Crystal record: Ta2W2S5Te3 (Cm)

Ta2W2S5Te3 was built from Ta2Mo2S5Te3 (Cm; itself made from MoS2 by substitution) by replacing Mo by W.

We optimised the atoms and lattice with plane-wave PBE+D3(BJ), keeping the symmetry.

Computing times, on virtual CPUs of a shared Intel Xeon (Granite Rapids) server
Method | k-points | One run
PBE+D3(BJ) | 10×6×10 | 2.8 min on 6 CPUs
r2SCAN+D3(BJ)-ATM | 10×6×10 | 6 min on 8 CPUs
One run is the wall time to compute the 12-atom cell from scratch, at fixed geometry with those k-points, plus any analysis of its bands, orbitals and charges, which differs between methods.

The density of states is a broadened average over interpolated bands, and can be 20% or more from the value at the Fermi level itself. The orbitals' densities at the program's own Fermi level add up to more than the PBE+D3(BJ) density of states. Two such values in three are over 10% too low, and some by half. The formation energy's elemental references include the S8 molecule.

The crystal is monoclinic (Cm). Its primitive cell in fractional coordinates:
a, b, c = 3.26, 5.805, 13.324 Å; α, β, γ = 102.11°, 97.03°, 90°
S 0.8166 0.4909 0.6332
S 0.9341 0.6048 0.8682
S 0.3153 0.9824 0.6306
S 0.6864 0.0089 0.3729
S 0.4353 0.0968 0.8707
W 0.3752 0.7143 0.7504
W 0.1276 0.8012 0.2552
Te 0.2049 0.5449 0.4099
Te 0.0515 0.3886 0.103
Te 0.5497 0.8829 0.0995
Ta 0.628 0.2753 0.256
Ta 0.8753 0.2091 0.7505

Property | PBE+D3(BJ)
Formation energy (eV/atom) | −0.706
Volume per atom (Å³) | 20.39
Density of states within 0.4 eV of E_F (states/eV per atom) | 0.44

It has no band gap in PBE+D3(BJ), and the states at the Fermi level are mainly Ta d, Te p and W d.